Relaxed structures: In2AlN3

A uniaxial stress strained In2AlN3 along [010]. Positive strain is tensile. Indices refer to the conventional cell of the ordered crystal (Cmc21). The atoms and the rest of the lattice relaxed, so that the only stress is the imposed one.

In2AlN3 (Cmc21), -1% uniaxial strain along [010], relaxed in PBEsol (GPAW):
{"group": "Cmc2_1", "cell": {"a": 10.219, "b": 5.802, "c": 5.459}, "sites": [["Al", "4a", 0, 0.3402, 0.4894], ["In", "8b", 0.1621, 0.1744, 0.9883], ["N", "4a", 0, 0.365, 0.8384], ["N", "8b", 0.1521, 0.1819, 0.3839]]}

In2AlN3 (Cmc21), -2% uniaxial strain along [010], relaxed in PBEsol (GPAW):
{"group": "Cmc2_1", "cell": {"a": 10.26, "b": 5.744, "c": 5.471}, "sites": [["Al", "4a", 0, 0.3398, 0.4894], ["In", "8b", 0.1621, 0.1755, 0.989], ["N", "4a", 0, 0.3637, 0.8376], ["N", "8b", 0.1522, 0.1832, 0.3834]]}

In2AlN3 (Cmc21), -3% uniaxial strain along [010], relaxed in PBEsol (GPAW):
{"group": "Cmc2_1", "cell": {"a": 10.303, "b": 5.685, "c": 5.481}, "sites": [["Al", "4a", 0, 0.3394, 0.4895], ["In", "8b", 0.1621, 0.1766, 0.9898], ["N", "4a", 0, 0.3623, 0.8369], ["N", "8b", 0.1523, 0.1847, 0.3831]]}

In2AlN3 (Cmc21), -3% uniaxial strain along [010], other dimensions held, relaxed in PBEsol (GPAW):
{"group": "Cmc2_1", "cell": {"a": 10.182, "b": 5.685, "c": 5.447}, "sites": [["Al", "4a", 0, 0.3395, 0.4895], ["In", "8b", 0.162, 0.1763, 0.9897], ["N", "4a", 0, 0.3638, 0.8366], ["N", "8b", 0.1523, 0.1832, 0.3832]]}
